Relaxed structures: Rb2TcCl6

One point defect at a time was put into Rb2TcCl6: Cl vacancy; Rb vacancy; Tc vacancy. The perfect cell has 36 atoms. Its lattice was held, and the atoms relaxed.

Rb2TcCl6 (Fm-3m), relaxed in r2SCAN (our DFT code):
{"group": "Fm-3m", "cell": {"a": 9.911}, "sites": [["Cl", "24e", 0, 0, 0.2372], ["Rb", "8c", 0.25, 0.25, 0.25], ["Tc", "4a", 0, 0, 0]]}

Rb2TcCl6 (Fm-3m), relaxed in PBEsol (our DFT code):
{"group": "Fm-3m", "cell": {"a": 9.784}, "sites": [["Cl", "24e", 0, 0, 0.2385], ["Rb", "8c", 0.25, 0.25, 0.25], ["Tc", "4a", 0, 0, 0]]}

Rb2TcCl6 (Fm-3m), relaxed in r2SCAN+SOC (our DFT code):
{"group": "Fm-3m", "cell": {"a": 9.924}, "sites": [["Cl", "24e", 0, 0, 0.2369], ["Rb", "8c", 0.25, 0.25, 0.25], ["Tc", "4a", 0, 0, 0]]}

Rb2TcCl6 (Fm-3m), relaxed in LDA (SIESTA):
{"group": "Fm-3m", "cell": {"a": 9.393}, "sites": [["Cl", "24e", 0, 0, 0.2473], ["Rb", "8c", 0.25, 0.25, 0.25], ["Tc", "4a", 0, 0, 0]]}

A neutral Cl vacancy in Rb2TcCl6 (Fm-3m), 36-atom cell, relaxed in r2SCAN (our DFT code):
{"group": "P4mm", "cell": {"a": 9.911, "c": 9.911}, "sites": [["Cl", "1a", 0, 0, 0.7456], ["Cl", "1b", 0.5, 0.5, 0.2384], ["Cl", "1b", 0.5, 0.5, 0.7618], ["Cl", "2c", 0, 0.5, 0.2638], ["Cl", "2c", 0, 0.5, 0.7396], ["Cl", "4e", 0, 0.2327, 0.0049], ["Cl", "4e", 0, 0.2614, 0.4979], ["Cl", "4f", 0.2377, 0.5, 0.5028], ["Cl", "4f", 0.2623, 0.5, 0.0001], ["Rb", "4d", 0.2546, 0.2546, 0.7493], ["Rb", "4d", 0.2591, 0.2591, 0.2536], ["Tc", "1a", 0, 0, 0.9701], ["Tc", "1b", 0.5, 0.5, 0.9991], ["Tc", "2c", 0, 0.5, 0.5027]]}

A neutral Cl vacancy in Rb2TcCl6 (Fm-3m), 36-atom cell, relaxed in PBEsol (our DFT code):
{"group": "P4mm", "cell": {"a": 9.784, "c": 9.784}, "sites": [["Cl", "1a", 0, 0, 0.74], ["Cl", "1b", 0.5, 0.5, 0.2402], ["Cl", "1b", 0.5, 0.5, 0.7613], ["Cl", "2c", 0, 0.5, 0.2639], ["Cl", "2c", 0, 0.5, 0.7424], ["Cl", "4e", 0, 0.2337, 0.0009], ["Cl", "4e", 0, 0.2605, 0.4987], ["Cl", "4f", 0.239, 0.5, 0.5041], ["Cl", "4f", 0.261, 0.5, 0.0009], ["Rb", "4d", 0.2552, 0.2552, 0.7495], ["Rb", "4d", 0.2593, 0.2593, 0.2541], ["Tc", "1a", 0, 0, 0.9657], ["Tc", "1b", 0.5, 0.5, 0.9997], ["Tc", "2c", 0, 0.5, 0.5046]]}

A neutral Cl vacancy in Rb2TcCl6 (Fm-3m), 36-atom cell, relaxed in r2SCAN+SOC (our DFT code):
{"group": "P4mm", "cell": {"a": 9.924, "c": 9.924}, "sites": [["Cl", "1a", 0, 0, 0.7486], ["Cl", "1b", 0.5, 0.5, 0.2377], ["Cl", "1b", 0.5, 0.5, 0.7616], ["Cl", "2c", 0, 0.5, 0.2632], ["Cl", "2c", 0, 0.5, 0.7385], ["Cl", "4e", 0, 0.2326, 0.0073], ["Cl", "4e", 0, 0.2616, 0.4974], ["Cl", "4f", 0.2375, 0.5, 0.5021], ["Cl", "4f", 0.2625, 0.5, 0.9996], ["Rb", "4d", 0.2544, 0.2544, 0.749], ["Rb", "4d", 0.2592, 0.2592, 0.2533], ["Tc", "1a", 0, 0, 0.9735], ["Tc", "1b", 0.5, 0.5, 0.9988], ["Tc", "2c", 0, 0.5, 0.5015]]}

A neutral Cl vacancy in Rb2TcCl6 (Fm-3m), 36-atom cell, relaxed in LDA (SIESTA):
{"group": "P4mm", "cell": {"a": 9.393, "c": 9.393}, "sites": [["Cl", "1a", 0, 0, 0.7337], ["Cl", "1b", 0.5, 0.5, 0.2487], ["Cl", "1b", 0.5, 0.5, 0.7528], ["Cl", "2c", 0, 0.5, 0.2553], ["Cl", "2c", 0, 0.5, 0.7516], ["Cl", "4e", 0, 0.243, 0.0027], ["Cl", "4e", 0, 0.2515, 0.4972], ["Cl", "4f", 0.2476, 0.5, 0.5041], ["Cl", "4f", 0.2522, 0.5, 0.0011], ["Rb", "4d", 0.2529, 0.2529, 0.7502], ["Rb", "4d", 0.2559, 0.2559, 0.2531], ["Tc", "1a", 0, 0, 0.9685], ["Tc", "1b", 0.5, 0.5, 0.9997], ["Tc", "2c", 0, 0.5, 0.5052]]}

A neutral Rb vacancy in Rb2TcCl6 (Fm-3m), 36-atom cell, relaxed in r2SCAN (our DFT code):
{"group": "P-43m", "cell": {"a": 9.911}, "sites": [["Cl", "12i", 0.0112, 0.2484, 0.2484], ["Cl", "12i", 0.2481, 0.2481, 0.4838], ["Rb", "1b", 0.5, 0.5, 0.5], ["Rb", "3c", 0, 0.5, 0.5], ["Rb", "3d", 0, 0, 0.5], ["Tc", "4e", 0.2446, 0.2446, 0.2446]]}

A neutral Rb vacancy in Rb2TcCl6 (Fm-3m), 36-atom cell, relaxed in PBEsol (our DFT code):
{"group": "P-43m", "cell": {"a": 9.784}, "sites": [["Cl", "12i", 0.0075, 0.2465, 0.2465], ["Cl", "12i", 0.2465, 0.2465, 0.4829], ["Rb", "1b", 0.5, 0.5, 0.5], ["Rb", "3c", 0, 0.5, 0.5], ["Rb", "3d", 0, 0, 0.5], ["Tc", "4e", 0.2421, 0.2421, 0.2421]]}

A neutral Rb vacancy in Rb2TcCl6 (Fm-3m), 36-atom cell, relaxed in r2SCAN+SOC (our DFT code):
{"group": "P-43m", "cell": {"a": 9.924}, "sites": [["Cl", "12i", 0.0126, 0.2495, 0.2495], ["Cl", "12i", 0.249, 0.249, 0.4847], ["Rb", "1b", 0.5, 0.5, 0.5], ["Rb", "3c", 0, 0.5, 0.5], ["Rb", "3d", 0, 0, 0.5], ["Tc", "4e", 0.2461, 0.2461, 0.2461]]}

A neutral Rb vacancy in Rb2TcCl6 (Fm-3m), 36-atom cell, relaxed in LDA (SIESTA):
{"group": "P-43m", "cell": {"a": 9.393}, "sites": [["Cl", "12i", 0.0034, 0.2451, 0.7549], ["Cl", "12i", 0.2461, 0.2461, 0.49], ["Rb", "1b", 0.5, 0.5, 0.5], ["Rb", "3c", 0, 0.5, 0.5], ["Rb", "3d", 0, 0, 0.5], ["Tc", "4e", 0.2392, 0.2392, 0.2392]]}

A neutral Tc vacancy in Rb2TcCl6 (Fm-3m), 36-atom cell, relaxed in r2SCAN (our DFT code):
35
Lattice="7.0083 -7.0083 0 7.0083 7.0083 0 0 0 9.9111" pbc="T T T"
Rb 3.076 -0.004 2.167
Cl 6.958 -0.005 2.336
Rb 7.116 -3.703 2.444
Rb 7.114 3.7 2.449
Cl 3.606 -3.487 2.608
Cl 3.608 3.486 2.608
Rb 10.427 0 2.689
Cl 13.857 0.004 2.812
Cl 5.176 -5.121 4.954
Tc 3.615 -3.425 4.954
Cl 8.882 -1.947 4.954
Cl 1.976 -1.794 4.954
Cl 5.27 -1.819 4.954
Cl 1.976 1.792 4.954
Cl 5.269 1.816 4.954
Cl 8.883 1.944 4.954
Tc 3.613 3.422 4.954
Cl 5.175 5.119 4.954
Cl 13.857 0.004 7.095
Rb 10.427 0 7.218
Cl 3.606 -3.487 7.299
Cl 3.608 3.486 7.299
Rb 7.116 -3.703 7.463
Rb 7.114 3.7 7.458
Cl 6.958 -0.005 7.571
Rb 3.076 -0.004 7.74
Cl 8.719 -5.022 9.909
Cl 5.356 -1.698 9.909
Cl 8.645 -1.62 9.909
Cl 12.183 -0.961 9.909
Tc 6.96 -0.006 9.909
Cl 12.165 1.029 9.909
Cl 8.638 1.615 9.909
Cl 5.352 1.681 9.909
Cl 8.706 5.018 9.909

A neutral Tc vacancy in Rb2TcCl6 (Fm-3m), 36-atom cell, relaxed in PBEsol (our DFT code):
35
Lattice="6.9184 -6.9184 0 6.9184 6.9184 0 0 0 9.7841" pbc="T T T"
Rb 3.007 -0.005 2.126
Cl 6.857 -0.011 2.32
Rb 7.033 -3.659 2.422
Rb 7.03 3.654 2.426
Cl 3.568 -3.427 2.56
Cl 3.572 3.426 2.56
Rb 10.288 0 2.652
Cl 13.658 0.006 2.786
Cl 5.131 -5.067 4.89
Tc 3.591 -3.369 4.89
Cl 8.78 -1.927 4.89
Cl 5.238 -1.782 4.89
Cl 1.956 -1.746 4.89
Cl 1.957 1.744 4.89
Cl 5.239 1.781 4.89
Cl 8.78 1.924 4.89
Tc 3.591 3.367 4.89
Cl 5.131 5.067 4.89
Cl 13.658 0.006 6.994
Rb 10.288 0 7.129
Cl 3.568 -3.427 7.22
Cl 3.572 3.426 7.221
Rb 7.033 -3.659 7.358
Rb 7.03 3.654 7.354
Cl 6.857 -0.011 7.461
Rb 3.007 -0.005 7.654
Cl 8.602 -4.942 9.782
Cl 5.255 -1.692 9.782
Cl 8.526 -1.614 9.782
Cl 12.031 -0.948 9.782
Tc 6.846 -0.012 9.782
Cl 12.002 1.042 9.782
Cl 8.513 1.605 9.782
Cl 5.249 1.662 9.782
Cl 8.586 4.938 9.782

A neutral Tc vacancy in Rb2TcCl6 (Fm-3m), 36-atom cell, relaxed in r2SCAN+SOC (our DFT code):
35
Lattice="7.0174 -7.0174 0 7.0174 7.0174 0 0 0 9.924" pbc="T T T"
Rb 3.063 -0.003 2.164
Cl 6.971 -0.004 2.336
Rb 7.125 -3.718 2.444
Rb 7.123 3.716 2.448
Cl 3.61 -3.502 2.614
Cl 3.611 3.502 2.614
Rb 10.443 0 2.685
Cl 13.865 0.003 2.819
Cl 5.179 -5.141 4.96
Tc 3.62 -3.448 4.96
Cl 8.894 -1.94 4.96
Cl 1.982 -1.81 4.96
Cl 5.275 -1.84 4.96
Cl 1.982 1.809 4.96
Cl 5.275 1.84 4.96
Cl 8.895 1.938 4.96
Tc 3.619 3.447 4.96
Cl 5.178 5.141 4.96
Cl 13.865 0.003 7.101
Rb 10.443 0 7.235
Cl 3.61 -3.502 7.306
Cl 3.611 3.502 7.306
Rb 7.125 -3.718 7.476
Rb 7.123 3.716 7.473
Cl 6.971 -0.004 7.584
Rb 3.063 -0.003 7.756
Cl 8.734 -5.018 9.922
Cl 5.37 -1.696 9.922
Cl 8.659 -1.62 9.922
Cl 12.2 -0.972 9.922
Tc 6.978 -0.005 9.922
Cl 12.187 1.018 9.922
Cl 8.654 1.617 9.922
Cl 5.367 1.682 9.922
Cl 8.724 5.015 9.922
